Relaxed structures: Co2Cu

Biaxial strain was applied to Co2Cu in the (0001) plane. Positive strain is tensile. Indices refer to the conventional cell of the ordered crystal (P-3m1). On the cubic axes of the simpler crystal in which Co and Cu aren't told apart, (0001) is of the type {111}. The atoms and the rest of the lattice relaxed, so that the only stress is the imposed one.

Co2Cu (P-3m1), -1.5% biaxial strain in the (0001) plane, spin-polarized, relaxed in PBEsol (VASP):
{"group": "P-3m1", "cell": {"a": 2.428, "c": 6.16}, "sites": [["Co", "2d", "1/3", "2/3", 0.6568], ["Cu", "1a", 0, 0, 0]]}

Co2Cu (P-3m1), +1.5% biaxial strain in the (0001) plane, spin-polarized, relaxed in PBEsol (VASP):
{"group": "P-3m1", "cell": {"a": 2.502, "c": 6.056}, "sites": [["Co", "2d", "1/3", "2/3", 0.6567], ["Cu", "1a", 0, 0, 0]]}

Co2Cu (P-3m1), +3% biaxial strain in the (0001) plane, spin-polarized, relaxed in PBEsol (VASP):
{"group": "P-3m1", "cell": {"a": 2.538, "c": 6.002}, "sites": [["Co", "2d", "1/3", "2/3", 0.6566], ["Cu", "1a", 0, 0, 0]]}

Co2Cu (P-3m1), +3% biaxial strain in the (0001) plane, other dimensions held, spin-polarized, relaxed in PBEsol (VASP):
{"group": "P-3m1", "cell": {"a": 2.538, "c": 6.108}, "sites": [["Co", "2d", "1/3", "2/3", 0.6557], ["Cu", "1a", 0, 0, 0]]}
